Crystal record: ZnSnAs2 (P3m1)

The starting structure is that of InAs (P6_3mc), with In replaced by equal parts of Zn and Sn in one ordered arrangement.

Method
The geometry is from PBE (GPAW, 550 eV cutoff) under symmetry constraints. Single-point runs followed with the hybrid PBE0 (VASP). Values from the machine-learned potential PET-OMat-S follow a separate relaxation.

Computing times, on virtual CPUs of a shared server
Method | k-points | One run
PBE (GPAW) | 9×9×5 | 1.7 min on 2 CPUs
MS2 (VASP) | 9×9×5 | not given
PBE0 (VASP) | 5×5×3 | not given
PET-OMat-S | n/a | under 1 s on 1 CPU
One run is the wall time to compute the 4-atom cell from scratch, at fixed geometry with those k-points, plus any analysis of its bands, orbitals and charges, which differs between methods.

Structure
{"space_group": "P3m1 (No. 156)", "abc_angstrom": [4.192, 4.192, 6.902], "angles": [90, 90, 120], "sites": [["Zn", "1a", 0, 0, 0.9685], ["As", "1b", 0.3333, 0.6667, 0.9045], ["As", "1a", 0, 0, 0.352], ["Sn", "1b", 0.3333, 0.6667, 0.5261]]}

Zn has 4 As at 2.46 to 2.65 Å; Sn has 4 As at 2.61 to 2.70 Å.

Stability
At 0 K, PET-OMat-S finds no imaginary vibration in a supercell of 32 atoms. In PBE another structure, of space group I-42d, lies 47 meV/atom lower.

Properties
Method | Band gap (eV) | Formation energy (eV/atom) | Volume per atom (Å³) | Bulk modulus (GPa)
PBE | 0.00 | −0.143 | 26.26 | n/a
PBE0 | 0.52 | n/a | n/a | n/a
PET-OMat-S | n/a | −0.149 | 26.42 | 50

It has no band gap in PBE.

Experiment
A sample of this composition has been made, with a cell that fits I-42d (quoted by Martinez et al., 2015).